Ti8Pb3Ge (Imm2)

Ti8Pb3Ge was derived from Ti2Sn (P63/mmc) by replacing Sn by Ge, then replacing 75% of the Ge by Pb in an ordered pattern.

Method
Our DFT code relaxed the cell in r2SCAN, with our DFT code's soft PAW datasets, plane waves to 500 eV, Gaussian smearing of 0.1 eV. That geometry also served for the hybrid HISS (our DFT code). A copy was also relaxed with PBEsol (our DFT code).

Computing times, on virtual CPUs of a shared AMD EPYC server
Method | k-points | One run
r2SCAN (our DFT code) | 8×8×8 | 2.4 min on 2 CPUs
r2SCAN (VASP) | 8×8×8 | not given
PBEsol (our DFT code) | 8×8×8 | 3 min on 1 CPU
r2SCAN+SOC (our DFT code) | 8×8×8 | 2.7 min on 6 CPUs
HISS (our DFT code) | 8×8×8 | 2.8 min on 16 CPUs
One run is the wall time to compute the 12-atom cell from scratch, at fixed geometry with those k-points, plus any analysis of its bands, orbitals and charges, which differs between methods.

HISS tends to make a metal's bands too wide and its moments too large, so a GGA is often nearer to measurement. HISS is a doubly range-separated hybrid on PBE, with exact exchange only at middle range. The density of states is a broadened average over interpolated bands, and can be 20% or more from the value at the Fermi level itself.

Structure
data_Ti8Pb3Ge
_symmetry_space_group_name_H-M 'Imm2'
_symmetry_Int_Tables_number 44
_cell_length_a 4.726
_cell_length_b 11.264
_cell_length_c 8.185
_cell_angle_alpha 90
_cell_angle_beta 90
_cell_angle_gamma 90
loop_
_atom_site_label
_atom_site_fract_x
_atom_site_fract_y
_atom_site_fract_z
Ti1 0 0.377 0.9981
Ti2 0 0.1222 0.0066
Ti3 0.5 0 0.1794
Ti4 0 0 0.6464
Ti5 0 0.2317 0.3339
Pb1 0 0.2486 0.6675
Ge1 0 0 0.3265
Pb2 0 0.5 0.3355

Stability
At 0 K, the machine-learned potential MACE-MPA-0 finds no imaginary vibration in a supercell of 24 atoms. Its r2SCAN energy of mixing from Ti2Ge and Ti2Pb in the P63/mmc structure is +15 meV/atom.

Properties
Property | r2SCAN | HISS | PBEsol
Formation energy (eV/atom) | −0.226 | n/a | −0.220
Volume per atom (Å³) | 18.16 | n/a | 17.71
Density of states within 0.4 eV of E_F (states/eV per atom) | 0.89 | 0.48 | 1.01

It has no band gap in r2SCAN, and the states at the Fermi level are mainly Ti d. It has none in HISS either.